SrCuS6Cl (P-6m2)

SrCuS6Cl was derived from SrCuO6I (P312) by replacing I by Cl, then replacing O by S.

We optimised the atoms and lattice with plane-wave r2SCAN in our DFT code, keeping the symmetry. For comparison we relaxed it with the hybrid HSE06 (our DFT code).

Computing times, on virtual CPUs of a shared AMD EPYC server
Method | k-points | One run
r2SCAN (our DFT code) | 7×7×6 | 63 s on 1 CPU
SCAN (VASP) | 7×7×6 | not given
SCAN+rVV10 (VASP) | 7×7×6 | not given
HSE06 (our DFT code) | 7×7×6 | 47 s on 6 CPUs
One run is the wall time to compute the 9-atom cell from scratch, at fixed geometry with those k-points, plus any analysis of its bands, orbitals and charges, which differs between methods.

An atom moved by 1.2 Å as the cell relaxed, so its bonds may not be those that it was built with. A machine-learned potential finds that this structure, once disturbed, distorts and gains at least 394 meV per atom. The formation energy's elemental references include the S8 molecule. HSE06 tends to make a metal's bands too wide and its moments too large, so a GGA is often nearer to measurement. The density of states is a broadened average over interpolated bands, and can be 20% or more from the value at the Fermi level itself.

The crystal is hexagonal (P-6m2). Its primitive cell in extended XYZ format, in Å:
9
Lattice="4.9357 2.8496 0 -4.9357 2.8496 0 0 0 6.9019" pbc="T T T"
S -2.393 4.145 5.695
S -2.393 1.554 5.695
S -0.149 2.85 5.695
S -2.393 1.554 1.207
S -2.393 4.145 1.207
S -0.149 2.85 1.207
Cu -1.645 2.85 3.451
Sr 0 0 0
Cl 1.645 2.85 3.451

At 0 K, r2SCAN finds it unstable, with imaginary vibration at the zone centre (down to 294i cm⁻¹). In r2SCAN it is unstable against its elements.

Property | Method and value
Formation energy (eV/atom) | r2SCAN gives 0.069, HSE06 gives 0.219
Volume per atom (Å³) | r2SCAN gives 21.57, HSE06 gives 21.45
Density of states within 0.4 eV of E_F (states/eV per atom) | r2SCAN gives 0.43, HSE06 gives 0.30

It has no band gap in r2SCAN, and the states at the Fermi level are mainly S p. It has none in HSE06 either. Local-orbital LDA in the program SIESTA disagrees on the formation energy, giving −0.276 eV/atom. MS-B86bl in the program VASP has no result, as its relaxation didn't settle in 14 steps. The hybrid HISS in our DFT code has no result, as its relaxation didn't settle in 14 steps.